Crystal record: GaAlB2As4 (Cm)

This crystal was modelled from GaAlB2P4 (Cm; itself made from BP by substitution) by replacing P by As.

How was it computed?
Structure relaxed by r2SCAN in our DFT code. Also run on that structure: the hybrid HSE06 (VASP). Relaxed separately: PBEsol (our DFT code).

Computing times, on virtual CPUs of a shared AMD EPYC server
Method | k-points | One run
r2SCAN (our DFT code) | 8×8×4 | 1.7 min on 1 CPU
PBEsol (our DFT code) | 8×8×4 | 66 s on 1 CPU
SCAN (VASP) | 8×8×4 | not given
TASK (VASP) | 8×8×4 | not given
TPSSh (VASP) | 4×4×3 | not given
HSE06 (VASP) | 4×4×3 | not given
One run is the wall time to compute the 8-atom cell from scratch, at fixed geometry with those k-points, plus any analysis of its bands, orbitals and charges, which differs between methods.

The hardness isn't simulated, but is estimated as 0.151 times the shear modulus, by Teter's empirical rule. In tests on known covalent crystals, that was typically within 20% of the measured hardness, and at times 50% off. It leaves out the hardening of real samples by alloying, dopants and other defects.

What does the calculation predict?
Band gap (eV): r2SCAN gives 0.93, HSE06 gives 1.31, PBEsol gives 0.48
Formation energy (eV/atom): r2SCAN gives −0.167, PBEsol gives −0.060
Volume per atom (Å³): r2SCAN gives 17.92, PBEsol gives 17.74
Bulk modulus (GPa): PBEsol gives 96
Vickers hardness estimate (GPa): PBEsol gives 9.9
Harmonic-mean electron mass (m_e): PBEsol gives 0.349

In r2SCAN the gap is indirect; the valence edge is mainly As p. The cohesive energies that follow leave out zero-point motion and spin-orbit coupling. Auxiliary-field quantum Monte Carlo (AFQMC, in our DFT code with VASP) gives a cohesive energy of 3.98 ± 0.07 eV/atom at the r2SCAN geometry, while PBEsol gives 4.29, r2SCAN gives 3.95, Hartree-Fock gives 2.20 and the RPA on Hartree-Fock's orbitals gives 3.59.

What is known of its stability?
At 0 K, r2SCAN finds no imaginary vibration at the zone centre.

Where are the atoms?
Monoclinic, Cm (No. 8), with a = 12.151 Å, b = 3.666 Å, c = 6.518 Å, β = 99.2°
B 2a (0.9961, 0, 0.980), 2a (0.2545, 0, 0.764)
Al 2a (0.7465, 0, 0.246)
As 2a (0.3037, 0, 0.473), 2a (0.5454, 0, 0.147), 2a (0.8208, 0, 0.918), 2a (0.0788, 0, 0.719)
Ga 2a (0.5041, 0, 0.503)

Al has 4 As at 2.39 to 2.45 Å; Ga has 4 As at 2.40 to 2.45 Å; B has 4 As at 2.08 to 2.18 Å.